Relaxed structures: InVO4

In InVO4, a fraction x of the In atoms was replaced by Ga. Every composition used one cell of 12 atoms with 2 of these sites, and the atoms and the lattice relaxed.

InVO4 (Cmcm), relaxed in N12 (VASP):
{"group": "Cmcm", "cell": {"a": 5.7, "b": 8.645, "c": 6.643}, "sites": [["In", "4a", 0, 0, 0], ["O", "8f", 0, 0.2426, 0.548], ["O", "8g", 0.2431, 0.0309, 0.25], ["V", "4c", 0, 0.3544, 0.75]]}

InGaV2O8 (C2/m), relaxed in PBEsol (VASP):
{"group": "C2/m", "cell": {"a": 8.368, "b": 5.65, "c": 6.357, "beta": 90.07}, "sites": [["Ga", "2c", 0, 0, 0.5], ["In", "2a", 0, 0, 0], ["O", "4i", 0.2316, 0, 0.4615], ["O", "4i", 0.2451, 0.5, 0.9613], ["O", "8j", 0.023, 0.2378, 0.7312], ["V", "4i", 0.141, 0.5, 0.7382]]}

InGaV2O8 (C2/m), relaxed in N12 (VASP):
{"group": "C2/m", "cell": {"a": 8.443, "b": 5.606, "c": 6.356, "beta": 90.24}, "sites": [["Ga", "2c", 0, 0, 0.5], ["In", "2a", 0, 0, 0], ["O", "4i", 0.2273, 0, 0.4582], ["O", "4i", 0.2494, 0.5, 0.9589], ["O", "8j", 0.0279, 0.2379, 0.7314], ["V", "4i", 0.1455, 0.5, 0.738]]}

GaVO4 (Cmcm), relaxed in N12 (VASP):
{"group": "Cmcm", "cell": {"a": 5.571, "b": 8.152, "c": 6.03}, "sites": [["Ga", "4a", 0, 0, 0], ["O", "8f", 0, 0.239, 0.532], ["O", "8g", 0.2314, 0.0204, 0.25], ["V", "4c", 0, 0.3606, 0.75]]}
